Relaxed structures: TiRuIr2O8

One point defect at a time was put into TiRuIr2O8: Ir vacancy (site 2 of 2); Ti-on-Ir antisite (site 2 of 2); N interstitial. The perfect cell has 24 atoms. Its lattice was held, and the atoms relaxed.

A neutral Ir vacancy (site 2 of 2) in TiRuIr2O8 (Cmm2), 24-atom cell, relaxed in PBE (VASP):
23
Lattice="6.4541 0 0 0 -6.4937 0 -3.227 3.2469 -6.223" pbc="T T T"
Ru 3.227 -3.247 -6.158
O 3.227 -1.272 -6.155
O 3.227 1.272 -6.155
O -1.858 -3.247 -4.964
O 1.858 -3.247 -4.964
Ti 0 -3.247 -4.668
O -1.221 0 -4.719
O 1.221 0 -4.719
Ti 3.227 0 -4.409
O 0 -4.507 -3.121
O 0 -1.987 -3.121
O 3.227 -1.268 -3.091
Ir 0 0 -3.138
O 3.227 1.268 -3.091
O 1.241 0 -1.563
Ir 3.227 0 -1.56
O 5.213 0 -1.563
Ir 0 -3.247 -1.481
O 1.875 -3.247 -1.394
O 4.579 -3.247 -1.394
Ru 3.227 -3.247 -0.102
O 3.227 -5.2 -0.016
O 3.227 -1.294 -0.016

A neutral Ti-on-Ir antisite (site 2 of 2) in TiRuIr2O8 (Cmm2), 24-atom cell, relaxed in PBE (VASP):
24
Lattice="6.4541 0 0 0 -6.4937 0 -3.227 3.2469 -6.223" pbc="T T T"
Ru 3.227 -3.247 -6.215
O 0 -1.954 -6.194
O 3.227 -1.284 -6.173
O 3.227 1.284 -6.173
O 0 1.954 -6.194
Ti 0 -3.247 -4.683
O -1.245 0 -4.694
O 1.245 0 -4.694
O -1.947 -3.247 -4.637
O 1.947 -3.247 -4.637
Ti 3.227 0 -4.609
Ti 3.227 -3.247 -3.181
O 0 -4.505 -3.137
O 0 -1.989 -3.137
O 3.227 -1.28 -3.137
Ir 0 0 -3.121
O 3.227 1.28 -3.137
O 1.965 -3.247 -1.583
O 4.489 -3.247 -1.583
Ir 0 -3.247 -1.526
O 1.243 0 -1.541
Ir 3.227 0 -1.542
O 5.211 0 -1.541
Ru 3.227 -3.247 -0.053

A neutral N interstitial in TiRuIr2O8 (Cmm2), 24-atom cell, relaxed in PBE (VASP):
25
Lattice="6.4541 0 0 0 -6.4937 0 -3.227 3.2469 -6.223" pbc="T T T"
N -1.796 -3.247 -5.37
O 2.007 -3.247 -4.766
Ti 3.105 0 -4.753
Ti 0.167 -3.247 -4.716
O -1.357 0 -4.725
O 1.167 0 -4.742
O -1.813 -3.247 -4.092
O 0.045 -4.534 -3.199
O 0.045 -1.959 -3.199
O 3.089 -1.261 -3.199
Ir -0.077 0 -3.194
O 3.089 1.261 -3.199
Ir 3.069 -3.247 -3.04
O 1.18 0 -1.666
O 5.08 0 -1.679
Ir -0.131 -3.247 -1.609
O 4.353 -3.247 -1.552
Ir 3.149 0 -1.632
O 1.801 -3.247 -1.531
Ru -0.026 0 -0.161
O 3.27 -5.182 -0.047
O 6.3 -4.509 -0.04
Ru 3.12 -3.247 -0.032
O 6.3 -1.985 -0.04
O 3.27 -1.311 -0.047
